Relaxed structures: RuCoNi2

In RuCoNi2, every Ru atom was replaced by Cu or Pd. Each began in the structure of RuCoNi2, and the atoms and the lattice relaxed within its symmetry.

CuCoNi2 (P-6m2), spin-polarized, relaxed in PBEsol (VASP):
{"group": "P-6m2", "cell": {"a": 2.464, "c": 8.081}, "sites": [["Co", "1a", 0, 0, 0], ["Cu", "1b", 0, 0, 0.5], ["Ni", "2h", "1/3", "2/3", 0.2436]]}
